Computed properties of Li3GeC2 (Imm2)

Li3GeC2 was modelled from Li3SiC2 (Imm2; itself made from LiC by substitution) by replacing Si by Ge.

How was it computed?
The geometry is from PBE (GPAW, 550 eV cutoff) under symmetry constraints. Single-point runs followed with the hybrid HSE06@PBE (GPAW). Values from the machine-learned potential PET-MAD-S 1.6 follow a separate relaxation.

Computing times, on virtual CPUs of a shared server
Method | k-points | One run
PBE (GPAW) | 6×6×6 | 3.5 min on 4 CPUs
HSE06@PBE (GPAW) | 3×3×3 | 2.6 min on 2 CPUs
PET-MAD-S 1.6 | n/a | under 1 s on 1 CPU
One run is the wall time to compute the 12-atom cell from scratch, at fixed geometry with those k-points, plus any analysis of its bands, orbitals and charges, which differs between methods.

A machine-learned potential finds that this structure, once disturbed, distorts and gains at least 66 meV per atom. The HSE06@PBE k-mesh misses a band edge, which was reached by a step of 0.25 eV along the PBE bands. The formation energy's elemental references include diamond-cubic C.

What does the calculation predict?
Band gap (eV): PBE gives 0.96, HSE06@PBE gives 1.62
Formation energy (eV/atom): PBE gives 0.299, PET-MAD-S 1.6 gives 0.266
Volume per atom (Å³): PBE gives 15.60, PET-MAD-S 1.6 gives 15.30

In PBE the gap is indirect; the valence edge is mainly C p and Ge p; the conduction edge is mainly C p and Ge p.

What is known of its stability?
At 0 K, PET-MAD-S 1.6 finds it unstable, with imaginary vibration at the zone centre (down to 110i cm⁻¹). In PBE it is unstable against its elements.

Where are the atoms?
data_Li3GeC2
_symmetry_space_group_name_H-M 'Imm2'
_symmetry_Int_Tables_number 44
_cell_length_a 4.02
_cell_length_b 5.664
_cell_length_c 16.444
_cell_angle_alpha 90
_cell_angle_beta 90
_cell_angle_gamma 90
loop_
_atom_site_label
_atom_site_fract_x
_atom_site_fract_y
_atom_site_fract_z
Li1 0 0.253 0.8502
Li2 0 0.2291 0.4801
Li3 0 0.2256 0.1847
C1 0 0 0.9451
C2 0 0 0.293
C3 0 0 0.3699
C4 0 0 0.6001
Ge1 0 0 0.7092
Ge2 0 0 0.0528